Monoclinic Sb6Al2N7P from first principles

This crystal was derived from In6Al2N7As (Cm; itself made from InN by substitution) by replacing As by P, then replacing In by Sb.

How was it computed?
Structure relaxed by PBE in a DFT program. Relaxed separately: the machine-learned potential PET-OMat-S.

Computing times, on virtual CPUs of a shared Intel Xeon (Granite Rapids) server
Method | k-points | One run
PBE | 9×9×9 | 3.1 min on 12 CPUs
r2SCAN | 9×9×9 | 3.5 min on 4 CPUs
HSE06 | 5×5×5 | 8.8 min on 8 CPUs
PET-OMat-S | n/a | under 1 s on 1 CPU
One run is the wall time to compute the 16-atom cell from scratch, at fixed geometry with those k-points, plus any analysis of its bands, orbitals and charges, which differs between methods.

An atom moved by 1.4 Å as the cell relaxed, so its bonds may not be those that it was built with. The cell's proportions changed by 39% as it relaxed. A machine-learned potential finds that this structure, once disturbed, distorts and gains at least 70 meV per atom. The density of states is a broadened average over interpolated bands, and can be 20% or more from the value at the Fermi level itself. The formation energy's elemental references include orthorhombic P.

Where are the atoms?
The crystal is monoclinic, Cm (No. 8), with a = 29.195 Å, b = 3.240 Å, c = 5.831 Å, β = 92.5°. Its sites are N 2a (0.7329, 0, 0.042), 2a (0.1452, 0, 0.839), 2a (0.2350, 0, 0.539), 2a (0.4644, 0, 0.884), 2a (0.8184, 0, 0.386), 2a (0.9588, 0, 0.414), 2a (0.3162, 0, 0.888); Al 2a (0.7531, 0, 0.373), 2a (0.2507, 0, 0.876); P 2a (0.5661, 0, 0.357); Sb 2a (0.6550, 0, 0.051), 2a (0.0052, 0, 0.733), 2a (0.1588, 0, 0.503), 2a (0.4844, 0, 0.231), 2a (0.3583, 0, 0.576), 2a (0.8574, 0, 0.070).

What is known of its stability?
At 0 K, PET-OMat-S finds it unstable, with imaginary vibration in a supercell of 32 atoms (down to 106i cm⁻¹). In PBE it is unstable against its elements.

What does the calculation predict?
Method | Formation energy (eV/atom) | Volume per atom (Å³) | Bulk modulus (GPa) | Density of states within 0.4 eV of E_F (states/eV per atom)
PBE | 0.229 | 17.22 | n/a | 0.26
PET-OMat-S | 0.141 | 16.97 | 65 | n/a

It has no band gap in PBE, and the states at the Fermi level are mainly Sb p and N p.